Crystal record: VNbC2 (P4/mmm)

This crystal was derived from TaNbC2 (P4/mmm; itself made from TaC by substitution) by replacing Ta by V.

VASP relaxed the cell in PBE, with PBE PAW potentials (C, V_sv, Nb_sv), a 520 eV cutoff, Gaussian smearing of 0.1 eV. A copy was also relaxed with the machine-learned potential PET-MAD-S 1.6.

Computing times, on virtual CPUs of a shared server
Method | k-points | One run
PBE (VASP) | 11×11×8 | not given
r2SCAN (GPAW) | 11×11×8 | 3.1 min on 2 CPUs
PET-MAD-S 1.6 | n/a | under 1 s on 1 CPU
One run is the wall time to compute the 4-atom cell from scratch, at fixed geometry with those k-points, plus any analysis of its bands, orbitals and charges, which differs between methods.

The density of states is a broadened average over interpolated bands, and can be 20% or more from the value at the Fermi level itself. The formation energy's elemental references include diamond-cubic C.

data_VNbC2
_symmetry_space_group_name_H-M 'P4/mmm'
_symmetry_Int_Tables_number 123
_cell_length_a 3.078
_cell_length_b 3.078
_cell_length_c 4.334
_cell_angle_alpha 90
_cell_angle_beta 90
_cell_angle_gamma 90
loop_
_atom_site_label
_atom_site_fract_x
_atom_site_fract_y
_atom_site_fract_z
C1 0 0 0.5
C2 0.5 0.5 0
Nb1 0 0 0
V1 0.5 0.5 0.5

Formation energy (eV/atom): PBE gives −0.487, PET-MAD-S 1.6 gives −0.575
Volume per atom (Å³): PBE gives 10.27, PET-MAD-S 1.6 gives 10.30
Bulk modulus (GPa): PBE gives 296, PET-MAD-S 1.6 gives 253
Density of states at E_F (states/eV per atom): PBE gives 0.53
Shear modulus (GPa): PBE gives 204, PET-MAD-S 1.6 gives 153
Debye temperature from elasticity (K): PBE gives 832, PET-MAD-S 1.6 gives 722
Highest phonon at Γ (cm⁻¹): PBE gives 649, PET-MAD-S 1.6 gives 620

It has no band gap in PBE, and the states at the Fermi level are mainly V d.

At 0 K, PBE finds no imaginary vibration at the zone centre, though PET-MAD-S 1.6 finds it unstable, with imaginary vibration in a supercell of 32 atoms (down to 58i cm⁻¹).